Crystal record: Ba4N4ClF (C2)

Ba4N4ClF was derived from Ba2N2F (C2/c) by replacing 50% of the F by Cl in an ordered pattern.

How was it computed?
Structure relaxed by r2SCAN in the program VASP. Also run on that structure: the hybrid HSE06 (VASP). Relaxed separately: PBEsol (GPAW) and the machine-learned potential PET-MAD-S 1.6.

Computing times, on virtual CPUs of a shared Intel Xeon server
Method | k-points | One run
r2SCAN (VASP) | 9×9×5 | not given
r2SCAN (GPAW) | 9×9×5 | 29 min on 8 CPUs
PBEsol (GPAW) | 9×9×5 | 7.1 min on 8 CPUs
HSE06 (VASP) | 8×8×6 | not given
PET-MAD-S 1.6 | n/a | under 1 s on 1 CPU
One run is the wall time to compute the 10-atom cell from scratch, at fixed geometry with those k-points, plus any analysis of its bands, orbitals and charges, which differs between methods. HSE06 (VASP) takes its exact exchange from every second k-point along each axis.

HSE06 tends to make a metal's bands too wide and its moments too large, so a GGA is often nearer to measurement. The density of states is a broadened average over interpolated bands, and can be 20% or more from the value at the Fermi level itself.

Where are the atoms?
The crystal is monoclinic (C2). Its primitive cell in POSCAR format:
Ba4N4ClF
1.0
7.4424 -2.1557 0.2169
7.4424 2.1557 0.2169
-1.7522 0 6.8536
N Cl F Ba
4 1 1 4
Direct
0.8501 0.594 0.0229
0.1198 0.4246 0.9762
0.406 0.1499 0.4771
0.5754 0.8802 0.5238
0.2864 0.7136 0.75
0.8179 0.1821 0.25
0.9302 0.3523 0.6366
0.0448 0.6783 0.3478
0.6477 0.0698 0.8634
0.3217 0.9552 0.1522

What does the calculation predict?
Property | Method and value
Formation energy (eV/atom) | r2SCAN gives −1.581, PBEsol gives −1.427, PET-MAD-S 1.6 gives −1.594
Volume per atom (Å³) | r2SCAN gives 22.15, PBEsol gives 21.62, PET-MAD-S 1.6 gives 22.62
Bulk modulus (GPa) | PET-MAD-S 1.6 gives 36
Density of states within 0.4 eV of E_F (states/eV per atom) | r2SCAN gives 0.38, HSE06 gives 0.18, PBEsol gives 0.36

It has no band gap in r2SCAN, and the states at the Fermi level are mainly N p. It has none in HSE06 either.

What is known of its stability?
At 0 K, PET-MAD-S 1.6 finds no imaginary vibration in a supercell of 80 atoms. Its r2SCAN energy of mixing from Ba2N2F and Ba2N2Cl in the C2/c structure is +23 meV/atom.